Tetragonal Zr2NbCN2 from first principles

Zr2NbCN2 was built from Hf2NbCN2 (I4mm; itself made from HfN by substitution) by replacing Hf by Zr.

VASP relaxed the cell in PBEsol, with PBE PAW potentials (C, N, Zr_sv, Nb_sv), a 520 eV cutoff, Gaussian smearing of 0.1 eV. A copy was also relaxed with the machine-learned potential PET-OMat-S.

Computing times, on virtual CPUs of a shared server
Method | k-points | One run
PBEsol (VASP) | 11×11×11 | 3.5 min on 1 CPU
r2SCAN (VASP) | 11×11×11 | 4.5 min on 2 CPUs
PET-OMat-S | n/a | under 1 s on 1 CPU
One run is the wall time to compute the 6-atom cell from scratch, at fixed geometry with those k-points, plus any analysis of its bands, orbitals and charges, which differs between methods.

The formation energy's elemental references include diamond-cubic C. The plasma energy is the unscreened one, from the bands' slopes on the Fermi surface, which was sampled on a fine grid of its own, and not on the k-mesh. It is not the plasmon's energy, which is shifted by transitions between bands. Among metals that have been measured, Drude fits to optical data mostly come within 10% of such values for simple and noble metals. They are up to about 40% lower for transition metals and their compounds, and lower still for strongly correlated ones. The mean over directions is a root mean square, and can be far from the value in any one direction: here the values in the basal plane and along c differ by a factor of up to 1.9. The product ρλ of resistivity and mean free path follows from the Fermi surface alone, which was sampled on a fine grid of its own, and not on the k-mesh. It assumes one mean free path λ for all electrons, and gives neither ρ nor λ by itself. The smaller it is, the less resistivity a thin film's or wire's surfaces add. As a guide to real films it is rough: among metals that have been measured, fits to resistivity against thickness match it for some, and are larger for most, at times tenfold. The mean over directions is a harmonic one, and can be far from the value in any one direction: here the values in the basal plane and along c differ by a factor of up to 2.8.

The crystal is tetragonal (I4mm). Its primitive cell in POSCAR format:
Zr2NbCN2
1.0
0 -3.2034 0
-3.2034 0 0
1.6017 -1.6017 -6.8067
C N Nb Zr
1 2 1 2
Direct
0.5018 0.4982 0.9964
0.8302 0.1698 0.3395
0.168 0.832 0.664
0.662 0.338 0.676
0.0035 0.9965 0.9931
0.3345 0.6655 0.3309

Method | Formation energy (eV/atom) | Volume per atom (Å³) | Drude plasma energy (mean over directions), in eV | Resistivity times mean free path, ρλ (mean over directions), in 10⁻¹⁶ Ω m²
PBEsol | −1.410 | 11.64 | 6.59 | 8.95
PET-OMat-S | −1.275 | 12.04 | n/a | n/a

It has no band gap in PBEsol, and the states at the Fermi level are mainly Nb d and Zr d.

At 0 K, PET-OMat-S finds it unstable, with imaginary vibration in a supercell of 24 atoms (down to 46i cm⁻¹).